Relaxed structures: LaLuCO

A uniaxial stress strained LaLuCO along [0001]. Positive strain is tensile. The atoms and the rest of the lattice relaxed, so that the only stress is the imposed one.

LaLuCO (R3m), relaxed in r2SCAN (VASP):
{"group": "R3m", "cell": {"a": 3.586, "c": 17.81}, "sites": [["C", "3a", 0, 0, 0.7557], ["La", "3a", 0, 0, 0.007], ["Lu", "3a", 0, 0, 0.4999], ["O", "3a", 0, 0, 0.2374]]}

LaLuCO (R3m), relaxed in PBE (CP2K):
{"group": "R3m", "cell": {"a": 3.603, "c": 17.875}, "sites": [["C", "3a", 0, 0, 0.7561], ["La", "3a", 0, 0, 0.0076], ["Lu", "3a", 0, 0, 0.4999], ["O", "3a", 0, 0, 0.2364]]}

LaLuCO (R3m), -3% uniaxial strain along [0001], relaxed in PBEsol (VASP):
{"group": "R3m", "cell": {"a": 3.583, "c": 17.072}, "sites": [["C", "3a", 0, 0, 0.2431], ["La", "3a", 0, 0, 0.9976], ["Lu", "3a", 0, 0, 0.5005], ["O", "3a", 0, 0, 0.7588]]}

LaLuCO (R3m), -3% uniaxial strain along [0001], relaxed in r2SCAN (VASP):
{"group": "R3m", "cell": {"a": 3.616, "c": 17.276}, "sites": [["C", "3a", 0, 0, 0.2441], ["La", "3a", 0, 0, 0.995], ["Lu", "3a", 0, 0, 0.5001], ["O", "3a", 0, 0, 0.7608]]}

LaLuCO (R3m), -1.5% uniaxial strain along [0001], relaxed in PBEsol (VASP):
{"group": "R3m", "cell": {"a": 3.567, "c": 17.336}, "sites": [["C", "3a", 0, 0, 0.2435], ["La", "3a", 0, 0, 0.996], ["Lu", "3a", 0, 0, 0.5003], ["O", "3a", 0, 0, 0.7602]]}

LaLuCO (R3m), -1.5% uniaxial strain along [0001], relaxed in r2SCAN (VASP):
{"group": "R3m", "cell": {"a": 3.601, "c": 17.544}, "sites": [["C", "3a", 0, 0, 0.7558], ["La", "3a", 0, 0, 0.006], ["Lu", "3a", 0, 0, 0.4999], ["O", "3a", 0, 0, 0.2383]]}

LaLuCO (R3m), +1.5% uniaxial strain along [0001], relaxed in PBEsol (VASP):
{"group": "R3m", "cell": {"a": 3.539, "c": 17.864}, "sites": [["C", "3a", 0, 0, 0.7558], ["La", "3a", 0, 0, 0.0071], ["Lu", "3a", 0, 0, 0.5003], ["O", "3a", 0, 0, 0.2368]]}

LaLuCO (R3m), +1.5% uniaxial strain along [0001], relaxed in r2SCAN (VASP):
{"group": "R3m", "cell": {"a": 3.573, "c": 18.078}, "sites": [["C", "3a", 0, 0, 0.7555], ["La", "3a", 0, 0, 0.0082], ["Lu", "3a", 0, 0, 0.5], ["O", "3a", 0, 0, 0.2363]]}

LaLuCO (R3m), +3% uniaxial strain along [0001], relaxed in PBEsol (VASP):
{"group": "R3m", "cell": {"a": 3.526, "c": 18.128}, "sites": [["C", "3a", 0, 0, 0.7557], ["La", "3a", 0, 0, 0.0084], ["Lu", "3a", 0, 0, 0.5004], ["O", "3a", 0, 0, 0.2354]]}

LaLuCO (R3m), +3% uniaxial strain along [0001], relaxed in r2SCAN (VASP):
{"group": "R3m", "cell": {"a": 3.56, "c": 18.345}, "sites": [["C", "3a", 0, 0, 0.7554], ["La", "3a", 0, 0, 0.0094], ["Lu", "3a", 0, 0, 0.5001], ["O", "3a", 0, 0, 0.2351]]}

LaLuCO (R3m), +3% uniaxial strain along [0001], relaxed in PBE (CP2K):
{"group": "R3m", "cell": {"a": 3.579, "c": 18.419}, "sites": [["C", "3a", 0, 0, 0.2442], ["La", "3a", 0, 0, 0.9897], ["Lu", "3a", 0, 0, 0.4996], ["O", "3a", 0, 0, 0.7665]]}

LaLuCO (R3m), +3% uniaxial strain along [0001], other dimensions held, relaxed in PBEsol (VASP):
{"group": "R3m", "cell": {"a": 3.552, "c": 18.128}, "sites": [["C", "3a", 0, 0, 0.2445], ["La", "3a", 0, 0, 0.9913], ["Lu", "3a", 0, 0, 0.4996], ["O", "3a", 0, 0, 0.7647]]}

LaLuCO (R3m), +3% uniaxial strain along [0001], other dimensions held, relaxed in r2SCAN (VASP):
{"group": "R3m", "cell": {"a": 3.586, "c": 18.345}, "sites": [["C", "3a", 0, 0, 0.2447], ["La", "3a", 0, 0, 0.9904], ["Lu", "3a", 0, 0, 0.4999], ["O", "3a", 0, 0, 0.765]]}
